Relaxed structures: Sc3TiPd4

In Sc3TiPd4, a fraction x of the Pd atoms was replaced by Ni. Every composition used one cell of 16 atoms with 8 of these sites, and the atoms and the lattice relaxed.

Sc3TiPd4 (Fmmm), relaxed in PBEsol (VASP):
{"group": "Fmmm", "cell": {"a": 6.486, "b": 6.536, "c": 12.786}, "sites": [["Pd", "16j", 0.25, 0.25, 0.1192], ["Sc", "4a", 0, 0, 0], ["Sc", "8i", 0, 0, 0.2527], ["Ti", "4b", 0, 0, 0.5]]}

Sc3TiPd4 (Fmmm), relaxed in r2SCAN (VASP):
{"group": "Fmmm", "cell": {"a": 6.554, "b": 6.587, "c": 12.933}, "sites": [["Pd", "16j", 0.25, 0.25, 0.1186], ["Sc", "4a", 0, 0, 0], ["Sc", "8i", 0, 0, 0.2526], ["Ti", "4b", 0, 0, 0.5]]}

Sc3TiNi2Pd2 (F222), relaxed in PBEsol (VASP):
{"group": "F222", "cell": {"a": 6.357, "b": 6.378, "c": 12.588}, "sites": [["Ni", "8h", 0.25, 0.25, 0.6096], ["Pd", "8h", 0.25, 0.25, 0.1225], ["Sc", "4a", 0, 0, 0], ["Sc", "8g", 0, 0, 0.2523], ["Ti", "4b", 0, 0, 0.5]]}

Sc3TiNi2Pd2 (F222), relaxed in r2SCAN (VASP):
{"group": "F222", "cell": {"a": 6.413, "b": 6.428, "c": 12.715}, "sites": [["Ni", "8h", 0.25, 0.25, 0.6092], ["Pd", "8h", 0.25, 0.25, 0.1223], ["Sc", "4a", 0, 0, 0], ["Sc", "8g", 0, 0, 0.2522], ["Ti", "4b", 0, 0, 0.5]]}

Sc3TiNi4 (Fmmm), relaxed in PBEsol (VASP):
{"group": "Fmmm", "cell": {"a": 6.185, "b": 6.201, "c": 12.282}, "sites": [["Ni", "16j", 0.25, 0.25, 0.1158], ["Sc", "4a", 0, 0, 0], ["Sc", "8i", 0, 0, 0.2522], ["Ti", "4b", 0, 0, 0.5]]}
